Trigonal Mg2Er3Cr13 from first principles

The starting structure is that of Ca3Mg2Ni13 (R-3m), with Ca replaced by Er, and Ni replaced by Cr.

Method
VASP relaxed the atoms and the lattice in PBE, with PBE PAW potentials (Mg, Cr_pv, Er_3), a 520 eV cutoff, Gaussian smearing of 0.1 eV and 6×6×6 k-points along the computed cell's own vectors. The spins are collinear and spin–orbit coupling is left out, so no moment has an orbital part. An atom's moment is the part within a sphere round it, so the atoms' moments needn't add up to the cell's. In a test, such moments on V to Ni lay typically 0.2 to 0.4 μB from measured ordered moments. In a test, a search of spin orders like the one below ended with antiparallel spins for three in four known antiferromagnets, and with parallel ones for seven in eight ferromagnets.

Computing times, on virtual CPUs of a shared server
Method | k-points | Work | Runs | Total CPU time
PBE (VASP) | 6×6×6 | 1 cell of 18 atoms, relaxed | 5 | 8.4 h
A total includes any relaxation, mostly from another method's geometry, and further runs for band edges, spin states, other properties or references, whose cells and meshes can differ.

The 4f electrons of Er are frozen in the core, as in Er³⁺, so no computed moment includes theirs. By Hund's rules the free ion has 9 μB, from spin and orbit together, and a crystal's field can lower that. The PBE formation energy is against the pure elements, each relaxed by the same method, and has no fitted corrections. In a test on known compounds, such values lay typically 0.05 eV per atom from measured enthalpies, and over 0.18 in one case of ten.

Structure
The crystal is trigonal, R-3m (No. 166, hexagonal axes), with a = 5.102 Å, c = 36.163 Å. These and the sites are of the conventional cell, and the computed one has 18 atoms.

Element | Site | Position | Spin moment in PBE, without the 4f electrons of Er (μB)
Mg | 6c | 0, 0, 0.4070 | 0.00
Cr | 6c | 0, 0, 0.1683 | −0.11
Cr | 18h | 0.3325, 0.1663, 0.1132 | 0.13
Cr | 6c | 0, 0, 0.2782 | −0.63
Cr | 9e | 0, 1/2, 0 | 0.26
Er | 3b | 0, 0, 1/2 | 0.00
Er | 6c | 0, 0, 0.0439 | −0.02

Results
Net spin moment of the 18-atom cell, without the 4f electrons of Er: PBE gives 0.10 μB
Formation energy: PBE gives 0.341 eV/atom
Volume: PBE gives 15.10 Å³ per atom

In PBE the state given has antiparallel spins that don't cancel, and no gap or one of under 0.1 eV. Its spins started with sizes of 3 μB on Cr. The crystal was first relaxed from a start with parallel spins, and one other pattern of signs was then tried at that geometry. The first state is the one given. The other had no atom with a moment of 0.1 μB or more, with a net moment of 0.00 μB for this cell, and lay within 1 meV per atom of Cr of it, above or below. So small a difference leaves the true order open. The relaxation kept the symmetry of the atoms and their starting spins. Any distortions of under 0.02 Å were then averaged out.

As the formation energy is positive, the crystal is unstable against its elements in this method.